Relaxed structures: Nb2V2CN3

A uniaxial stress strained Nb2V2CN3 along [001]. Positive strain is tensile. Indices refer to the conventional cell of the ordered crystal (Cm). The atoms and the rest of the lattice relaxed, so that the only stress is the imposed one.

Nb2V2CN3 (Cm), -1% uniaxial strain along [001], relaxed in PBE:
{"group": "Cm", "cell": {"a": 10.134, "b": 3.066, "c": 5.238, "beta": 100.13}, "sites": [["C", "2a", 0.4947, 0, 0.5068], ["N", "2a", 0.0064, 0, 0.9897], ["N", "2a", 0.2486, 0, 0.7536], ["N", "2a", 0.2507, 0.5, 0.2472], ["Nb", "2a", 0.1254, 0, 0.3965], ["Nb", "2a", 0.3772, 0, 0.1165], ["V", "2a", 0.1046, 0.5, 0.8644], ["V", "2a", 0.3922, 0.5, 0.6255]]}

Nb2V2CN3 (Cm), -2% uniaxial strain along [001], relaxed in PBE:
{"group": "Cm", "cell": {"a": 10.154, "b": 3.076, "c": 5.185, "beta": 99.84}, "sites": [["C", "2a", 0.0049, 0.5, 0.4929], ["N", "2a", 0.2492, 0, 0.7526], ["N", "2a", 0.2512, 0.5, 0.2465], ["N", "2a", 0.494, 0.5, 0.0105], ["Nb", "2a", 0.1226, 0.5, 0.883], ["Nb", "2a", 0.3749, 0.5, 0.6041], ["V", "2a", 0.1082, 0, 0.376], ["V", "2a", 0.395, 0, 0.1345]]}

Nb2V2CN3 (Cm), -3% uniaxial strain along [001], relaxed in PBE:
{"group": "Cm", "cell": {"a": 10.172, "b": 3.086, "c": 5.132, "beta": 99.52}, "sites": [["C", "2a", 0.0046, 0.5, 0.4925], ["N", "2a", 0.249, 0, 0.7524], ["N", "2a", 0.2511, 0.5, 0.2466], ["N", "2a", 0.4943, 0.5, 0.0106], ["Nb", "2a", 0.1225, 0.5, 0.8826], ["Nb", "2a", 0.3751, 0.5, 0.6047], ["V", "2a", 0.1085, 0, 0.3772], ["V", "2a", 0.3946, 0, 0.1334]]}

Nb2V2CN3 (Cm), -3% uniaxial strain along [001], other dimensions held, relaxed in PBE:
{"group": "Cm", "cell": {"a": 10.103, "b": 3.057, "c": 5.132, "beta": 100.07}, "sites": [["C", "2a", 0.0049, 0.5, 0.4915], ["N", "2a", 0.2495, 0, 0.7528], ["N", "2a", 0.2508, 0.5, 0.2467], ["N", "2a", 0.4941, 0.5, 0.0111], ["Nb", "2a", 0.1226, 0.5, 0.882], ["Nb", "2a", 0.3755, 0.5, 0.6055], ["V", "2a", 0.1094, 0, 0.3773], ["V", "2a", 0.3931, 0, 0.1331]]}
